Relaxed structures: LiVPtZn

In LiVPtZn, every Zn atom was replaced by Cd or Hg. Each began in the structure of LiVPtZn, and the atoms and the lattice relaxed within its symmetry.

LiVPtZn (F-43m), relaxed in r2SCAN+rVV10 (our DFT code):
{"group": "F-43m", "cell": {"a": 5.953}, "sites": [["Li", "4a", 0, 0, 0], ["Pt", "4b", 0, 0, 0.5], ["V", "4c", 0.25, 0.25, 0.25], ["Zn", "4d", 0.25, 0.25, 0.75]]}

LiVPtZn (F-43m), relaxed in TM (VASP):
{"group": "F-43m", "cell": {"a": 5.954}, "sites": [["Li", "4a", 0, 0, 0], ["Pt", "4b", 0, 0, 0.5], ["V", "4c", 0.25, 0.25, 0.25], ["Zn", "4d", 0.25, 0.25, 0.75]]}

LiVPtZn (F-43m), relaxed in HSE12+SOC (our DFT code):
{"group": "F-43m", "cell": {"a": 5.958}, "sites": [["Li", "4a", 0, 0, 0], ["Pt", "4b", 0, 0, 0.5], ["V", "4c", 0.25, 0.25, 0.25], ["Zn", "4d", 0.25, 0.25, 0.75]]}

LiVPtZn (F-43m), relaxed in optB88-vdW (CP2K):
{"group": "F-43m", "cell": {"a": 6.03}, "sites": [["Li", "4a", 0, 0, 0], ["Pt", "4b", 0, 0, 0.5], ["V", "4c", 0.25, 0.25, 0.25], ["Zn", "4d", 0.25, 0.25, 0.75]]}

LiVPtCd (F-43m), relaxed in PBEsol (our DFT code):
{"group": "F-43m", "cell": {"a": 6.169}, "sites": [["Cd", "4d", 0.25, 0.25, 0.75], ["Li", "4a", 0, 0, 0], ["Pt", "4b", 0, 0, 0.5], ["V", "4c", 0.25, 0.25, 0.25]]}

LiVPtCd (F-43m), relaxed in r2SCAN (our DFT code):
{"group": "F-43m", "cell": {"a": 6.208}, "sites": [["Cd", "4d", 0.25, 0.25, 0.75], ["Li", "4a", 0, 0, 0], ["Pt", "4b", 0, 0, 0.5], ["V", "4c", 0.25, 0.25, 0.25]]}

LiVPtCd (F-43m), relaxed in LDA (GPAW):
{"group": "F-43m", "cell": {"a": 6.109}, "sites": [["Cd", "4d", 0.25, 0.25, 0.75], ["Li", "4a", 0, 0, 0], ["Pt", "4b", 0, 0, 0.5], ["V", "4c", 0.25, 0.25, 0.25]]}

LiVPtCd (F-43m), relaxed in r2SCAN+rVV10 (our DFT code):
{"group": "F-43m", "cell": {"a": 6.185}, "sites": [["Cd", "4d", 0.25, 0.25, 0.75], ["Li", "4a", 0, 0, 0], ["Pt", "4b", 0, 0, 0.5], ["V", "4c", 0.25, 0.25, 0.25]]}

LiVPtCd (F-43m), relaxed in TM (VASP):
{"group": "F-43m", "cell": {"a": 6.186}, "sites": [["Cd", "4d", 0.25, 0.25, 0.75], ["Li", "4a", 0, 0, 0], ["Pt", "4b", 0, 0, 0.5], ["V", "4c", 0.25, 0.25, 0.25]]}

LiVPtCd (F-43m), relaxed in HSE12+SOC (our DFT code):
{"group": "F-43m", "cell": {"a": 6.187}, "sites": [["Cd", "4d", 0.25, 0.25, 0.75], ["Li", "4a", 0, 0, 0], ["Pt", "4b", 0, 0, 0.5], ["V", "4c", 0.25, 0.25, 0.25]]}

LiVPtCd (F-43m), relaxed in optB88-vdW (CP2K):
{"group": "F-43m", "cell": {"a": 6.268}, "sites": [["Cd", "4d", 0.25, 0.25, 0.75], ["Li", "4a", 0, 0, 0], ["Pt", "4b", 0, 0, 0.5], ["V", "4c", 0.25, 0.25, 0.25]]}

LiVPtHg (F-43m), relaxed in PBEsol (our DFT code):
{"group": "F-43m", "cell": {"a": 6.196}, "sites": [["Hg", "4d", 0.25, 0.25, 0.75], ["Li", "4a", 0, 0, 0], ["Pt", "4b", 0, 0, 0.5], ["V", "4c", 0.25, 0.25, 0.25]]}

LiVPtHg (F-43m), relaxed in r2SCAN (our DFT code):
{"group": "F-43m", "cell": {"a": 6.233}, "sites": [["Hg", "4d", 0.25, 0.25, 0.75], ["Li", "4a", 0, 0, 0], ["Pt", "4b", 0, 0, 0.5], ["V", "4c", 0.25, 0.25, 0.25]]}

LiVPtHg (F-43m), relaxed in LDA (GPAW):
{"group": "F-43m", "cell": {"a": 6.15}, "sites": [["Hg", "4d", 0.25, 0.25, 0.75], ["Li", "4a", 0, 0, 0], ["Pt", "4b", 0, 0, 0.5], ["V", "4c", 0.25, 0.25, 0.25]]}

LiVPtHg (F-43m), relaxed in r2SCAN+rVV10 (our DFT code):
{"group": "F-43m", "cell": {"a": 6.209}, "sites": [["Hg", "4d", 0.25, 0.25, 0.75], ["Li", "4a", 0, 0, 0], ["Pt", "4b", 0, 0, 0.5], ["V", "4c", 0.25, 0.25, 0.25]]}

LiVPtHg (F-43m), relaxed in TM (VASP):
{"group": "F-43m", "cell": {"a": 6.214}, "sites": [["Hg", "4d", 0.25, 0.25, 0.75], ["Li", "4a", 0, 0, 0], ["Pt", "4b", 0, 0, 0.5], ["V", "4c", 0.25, 0.25, 0.25]]}

LiVPtHg (F-43m), relaxed in HSE12+SOC (our DFT code):
{"group": "F-43m", "cell": {"a": 6.199}, "sites": [["Hg", "4d", 0.25, 0.25, 0.75], ["Li", "4a", 0, 0, 0], ["Pt", "4b", 0, 0, 0.5], ["V", "4c", 0.25, 0.25, 0.25]]}

LiVPtHg (F-43m), relaxed in optB88-vdW (CP2K):
{"group": "F-43m", "cell": {"a": 6.307}, "sites": [["Hg", "4d", 0.25, 0.25, 0.75], ["Li", "4a", 0, 0, 0], ["Pt", "4b", 0, 0, 0.5], ["V", "4c", 0.25, 0.25, 0.25]]}

LiVPtHg (F-43m), held on the lattice of LiVPtZn, relaxed in HSE06 (our DFT code):
{"group": "F-43m", "cell": {"a": 5.967}, "sites": [["Hg", "4d", 0.25, 0.25, 0.75], ["Li", "4a", 0, 0, 0], ["Pt", "4b", 0, 0, 0.5], ["V", "4c", 0.25, 0.25, 0.25]]}

LiVPtHg (F-43m), held on the lattice of LiVPtZn, relaxed in PBEsol (our DFT code):
{"group": "F-43m", "cell": {"a": 5.943}, "sites": [["Hg", "4d", 0.25, 0.25, 0.75], ["Li", "4a", 0, 0, 0], ["Pt", "4b", 0, 0, 0.5], ["V", "4c", 0.25, 0.25, 0.25]]}

LiVPtHg (F-43m), held on the lattice of LiVPtZn, relaxed in r2SCAN (our DFT code):
{"group": "F-43m", "cell": {"a": 5.972}, "sites": [["Hg", "4d", 0.25, 0.25, 0.75], ["Li", "4a", 0, 0, 0], ["Pt", "4b", 0, 0, 0.5], ["V", "4c", 0.25, 0.25, 0.25]]}

LiVPtHg (F-43m), held on the lattice of LiVPtZn, relaxed in LDA (GPAW):
{"group": "F-43m", "cell": {"a": 5.888}, "sites": [["Hg", "4d", 0.25, 0.25, 0.75], ["Li", "4a", 0, 0, 0], ["Pt", "4b", 0, 0, 0.5], ["V", "4c", 0.25, 0.25, 0.25]]}

LiVPtHg (F-43m), held on the lattice of LiVPtZn, relaxed in r2SCAN+rVV10 (our DFT code):
{"group": "F-43m", "cell": {"a": 5.953}, "sites": [["Hg", "4d", 0.25, 0.25, 0.75], ["Li", "4a", 0, 0, 0], ["Pt", "4b", 0, 0, 0.5], ["V", "4c", 0.25, 0.25, 0.25]]}

LiVPtHg (F-43m), held on the lattice of LiVPtZn, relaxed in TM (VASP):
{"group": "F-43m", "cell": {"a": 5.953}, "sites": [["Hg", "4d", 0.25, 0.25, 0.75], ["Li", "4a", 0, 0, 0], ["Pt", "4b", 0, 0, 0.5], ["V", "4c", 0.25, 0.25, 0.25]]}

LiVPtHg (F-43m), held on the lattice of LiVPtZn, relaxed in HSE12+SOC (our DFT code):
{"group": "F-43m", "cell": {"a": 5.958}, "sites": [["Hg", "4d", 0.25, 0.25, 0.75], ["Li", "4a", 0, 0, 0], ["Pt", "4b", 0, 0, 0.5], ["V", "4c", 0.25, 0.25, 0.25]]}

LiVPtHg (F-43m), held on the lattice of LiVPtZn, relaxed in optB88-vdW (CP2K):
{"group": "F-43m", "cell": {"a": 6.03}, "sites": [["Hg", "4d", 0.25, 0.25, 0.75], ["Li", "4a", 0, 0, 0], ["Pt", "4b", 0, 0, 0.5], ["V", "4c", 0.25, 0.25, 0.25]]}
